Relaxed structures: Hf2NbN3

One point defect at a time was put into Hf2NbN3: N vacancy (site 1 of 2); H interstitial. The perfect cell has 30 atoms. Its lattice was held, and the atoms relaxed.

A neutral N vacancy (site 1 of 2) in Hf2NbN3 (Immm), 30-atom cell, relaxed in PBEsol (VASP):
29
Lattice="4.7267 2.2198 -4.7445 4.7267 2.2198 4.7445 6.3023 -4.4395 0" pbc="T T T"
Hf 11.024 -2.194 -3.21
N 7.879 0.002 -3.129
N 6.296 -2.217 -1.63
N 9.453 -2.22 -1.633
Hf 6.302 0 -1.551
N 6.308 2.217 -1.63
N 9.445 2.221 -1.627
Hf 3.149 0.006 -1.53
Hf 9.456 -0.006 -1.53
Hf 12.574 -0.001 -1.527
Nb 4.741 -2.225 0.01
Nb 7.849 -2.224 -0.035
N 1.574 -0.011 0.012
N 4.727 -0.001 -0.002
N 7.878 0.001 -0.002
N 11.03 0.011 0.012
N 14.18 0 0.003
Nb 4.756 2.224 -0.035
Nb 7.863 2.225 0.01
Nb 11.029 2.22 -0.028
Hf 6.302 0 1.539
Hf 12.609 -0.025 1.535
N 6.293 -2.21 1.639
Hf 3.161 -0.012 1.556
Hf 9.443 0.012 1.556
N 6.312 2.21 1.639
N 9.452 2.218 1.615
N 7.886 -0.001 3.118
Hf 4.758 2.22 3.218

A neutral H interstitial in Hf2NbN3 (Immm), 30-atom cell, relaxed in PBEsol (VASP):
31
Lattice="4.7267 2.2198 -4.7445 4.7267 2.2198 4.7445 6.3023 -4.4395 0" pbc="T T T"
Hf 11.025 -2.203 -3.223
N 7.897 -0.01 -3.106
N 6.29 -2.169 -1.725
N 6.301 2.221 -1.669
N 9.456 -2.223 -1.621
N 9.441 2.238 -1.607
Hf 3.166 -0.008 -1.547
Hf 6.306 0.007 -1.548
Hf 9.447 0.011 -1.52
Hf 12.604 -0.005 -1.536
H 6.302 -3.219 0
Nb 4.707 -2.219 0
Nb 7.857 -2.22 0
N 1.664 -0.058 0
N 14.122 -0.079 0
N 4.725 0.003 0
N 7.869 -0.036 0
N 11.029 -0.013 0
Nb 4.788 2.225 0
Nb 7.814 2.171 0
Nb 11.049 2.191 0
Hf 3.166 -0.008 1.547
Hf 6.306 0.007 1.548
Hf 9.447 0.011 1.52
Hf 12.604 -0.005 1.536
N 9.456 -2.223 1.621
N 9.441 2.238 1.607
N 6.29 -2.169 1.725
N 6.301 2.221 1.669
N 7.897 -0.01 3.106
Hf 11.025 -2.203 3.223
